Relaxed structures: RhNiCu2

Films of RhNiCu2 with (010) faces were cut to different thicknesses. Each has the bulk's composition, and bare surfaces. Indices refer to the conventional cell of the ordered crystal (C2/m). On the hexagonal axes of the simpler crystal in which Ni and Rh aren't told apart, (010) is of the type {11-20}. The in-plane lattice was held at the bulk's, and all atoms relaxed.

RhNiCu2 (C2/m), relaxed in PBEsol:
{"group": "C2/m", "cell": {"a": 8.497, "b": 2.563, "c": 4.385, "beta": 100.98}, "sites": [["Cu", "4i", 0.247, 0.5, 0.2433], ["Ni", "2a", 0, 0, 0], ["Rh", "2d", 0, 0.5, 0.5]]}

RhNiCu2 (C2/m), relaxed in r2SCAN:
{"group": "C2/m", "cell": {"a": 8.533, "b": 2.576, "c": 4.397, "beta": 101.08}, "sites": [["Cu", "4i", 0.2467, 0.5, 0.2428], ["Ni", "2a", 0, 0, 0], ["Rh", "2d", 0, 0.5, 0.5]]}

The (010) surface of RhNiCu2 (C2/m), 3.8 Å film, spin-polarized, relaxed in PBEsol:
12
Lattice="4.3848 -0.0015 0 -1.6149 8.3423 0 0 0 15.5602" pbc="T T F"
Rh 2.192 -0.001 6.563
Cu 0.65 2.062 6.561
Ni -0.807 4.171 6.641
Cu 2.12 6.279 6.561
Ni 0 0 7.78
Cu 2.886 2.105 7.78
Rh 1.385 4.17 7.78
Cu -0.116 6.236 7.78
Ni -0.807 4.171 8.919
Rh 2.192 -0.001 8.998
Cu 0.65 2.062 8.999
Cu 2.12 6.279 8.999

The (010) surface of RhNiCu2 (C2/m), 3.8 Å film, spin-polarized, relaxed in r2SCAN (doubtful):
12
Lattice="4.3966 -0.0064 0 -1.6285 8.3763 0 0 0 15.5602" pbc="T T F"
Rh 2.198 -0.003 6.541
Cu 0.652 2.071 6.558
Ni -0.814 4.188 6.64
Cu 2.116 6.299 6.558
Ni 0 0 7.78
Cu 2.89 2.101 7.78
Rh 1.384 4.185 7.78
Cu -0.122 6.269 7.78
Ni -0.814 4.188 8.92
Rh 2.198 -0.003 9.019
Cu 0.652 2.071 9.002
Cu 2.116 6.299 9.002

The (010) surface of RhNiCu2 (C2/m), 5.1 Å film, spin-polarized, relaxed in PBEsol:
16
Lattice="4.3848 -0.0015 0 -1.6149 8.3423 0 0 0 16.8403" pbc="T T F"
Rh 2.192 -0.001 6.589
Cu 0.662 2.066 6.575
Cu 2.107 6.275 6.575
Ni -0.807 4.171 6.689
Ni 0 0 7.728
Cu 2.901 2.104 7.747
Rh 1.385 4.17 7.716
Cu -0.131 6.237 7.747
Rh 2.192 -0.001 9.125
Cu 0.676 2.066 9.093
Ni -0.807 4.171 9.113
Cu 2.093 6.275 9.093
Ni 0 0 10.151
Cu 2.915 2.104 10.266
Rh 1.385 4.17 10.252
Cu -0.145 6.237 10.266

The (010) surface of RhNiCu2 (C2/m), 5.1 Å film, spin-polarized, relaxed in r2SCAN (doubtful):
16
Lattice="4.3966 -0.0064 0 -1.6285 8.3763 0 0 0 16.8403" pbc="T T F"
Rh 2.198 -0.003 6.566
Cu 0.658 2.06 6.571
Cu 2.11 6.31 6.571
Ni -0.814 4.188 6.663
Cu 2.903 2.104 7.738
Rh 1.384 4.185 7.7
Cu -0.135 6.266 7.738
Ni 0 0 7.76
Rh 2.198 -0.003 9.141
Cu 0.679 2.077 9.103
Ni -0.814 4.188 9.081
Cu 2.089 6.292 9.103
Ni 0 0 10.177
Cu 2.925 2.122 10.269
Rh 1.384 4.185 10.274
Cu -0.157 6.248 10.269

The (010) surface of RhNiCu2 (C2/m), 6.4 Å film, spin-polarized, relaxed in PBEsol:
20
Lattice="4.3848 -0.0015 0 -1.6149 8.3423 0 0 0 18.1204" pbc="T T F"
Rh 2.192 -0.001 6.553
Cu 0.656 2.063 6.568
Cu 2.114 6.277 6.568
Ni -0.807 4.171 6.672
Cu 2.891 2.1 7.748
Rh 1.385 4.17 7.726
Cu -0.121 6.241 7.748
Ni 0 0 7.753
Rh 2.192 -0.001 9.06
Cu 0.654 2.066 9.06
Ni -0.807 4.171 9.06
Cu 2.116 6.275 9.06
Ni 0 0 10.368
Cu 2.891 2.1 10.373
Rh 1.385 4.17 10.394
Cu -0.121 6.241 10.373
Ni -0.807 4.171 11.449
Rh 2.192 -0.001 11.567
Cu 0.656 2.063 11.552
Cu 2.114 6.277 11.552

The (010) surface of RhNiCu2 (C2/m), 6.4 Å film, spin-polarized, relaxed in r2SCAN (doubtful):
20
Lattice="4.3966 -0.0064 0 -1.6285 8.3763 0 0 0 18.1204" pbc="T T F"
Rh 2.198 -0.003 6.534
Cu 0.654 2.067 6.554
Cu 2.114 6.303 6.554
Ni -0.814 4.188 6.652
Ni 0 0 7.732
Cu 2.899 2.101 7.744
Rh 1.384 4.185 7.694
Cu -0.131 6.269 7.744
Rh 2.198 -0.003 9.06
Cu 0.656 2.074 9.06
Ni -0.814 4.188 9.06
Cu 2.112 6.296 9.06
Ni 0 0 10.388
Cu 2.899 2.101 10.376
Rh 1.384 4.185 10.426
Cu -0.131 6.269 10.376
Ni -0.814 4.188 11.468
Rh 2.198 -0.003 11.586
Cu 0.654 2.067 11.566
Cu 2.114 6.303 11.566

The (010) surface of RhNiCu2 (C2/m), 7.7 Å film, spin-polarized, relaxed in PBEsol:
24
Lattice="4.3848 -0.0015 0 -1.6149 8.3423 0 0 0 19.4005" pbc="T T F"
Rh 2.192 -0.001 6.559
Cu 0.651 2.048 6.587
Cu 2.118 6.293 6.587
Ni -0.807 4.171 6.663
Cu 2.892 2.105 7.746
Rh 1.385 4.17 7.727
Cu -0.122 6.235 7.746
Ni 0 0 7.806
Ni -0.807 4.171 9.049
Rh 2.192 -0.001 9.056
Cu 0.665 2.067 9.079
Cu 2.105 6.274 9.079
Cu 2.912 2.103 10.321
Rh 1.385 4.17 10.344
Cu -0.142 6.238 10.321
Ni 0 0 10.351
Ni -0.807 4.171 11.594
Rh 2.192 -0.001 11.673
Cu 0.685 2.064 11.655
Cu 2.085 6.277 11.655
Ni 0 0 12.737
Cu 2.926 2.122 12.813
Rh 1.385 4.17 12.842
Cu -0.156 6.219 12.813

The (010) surface of RhNiCu2 (C2/m), 7.7 Å film, spin-polarized, relaxed in r2SCAN (doubtful):
24
Lattice="4.3966 -0.0064 0 -1.6285 8.3763 0 0 0 19.4005" pbc="T T F"
Rh 2.198 -0.003 6.536
Cu 0.655 2.059 6.566
Ni -0.814 4.188 6.647
Cu 2.113 6.311 6.566
Cu 2.902 2.102 7.741
Rh 1.384 4.185 7.701
Cu -0.134 6.267 7.741
Ni 0 0 7.776
Ni -0.814 4.188 9.041
Rh 2.198 -0.003 9.06
Cu 0.663 2.071 9.071
Cu 2.106 6.299 9.071
Cu 2.92 2.111 10.329
Rh 1.384 4.185 10.34
Cu -0.152 6.259 10.329
Ni 0 0 10.36
Ni -0.814 4.188 11.624
Rh 2.198 -0.003 11.7
Cu 0.68 2.079 11.66
Cu 2.088 6.291 11.66
Ni 0 0 12.754
Cu 2.927 2.122 12.835
Cu -0.159 6.247 12.835
Rh 1.384 4.185 12.864
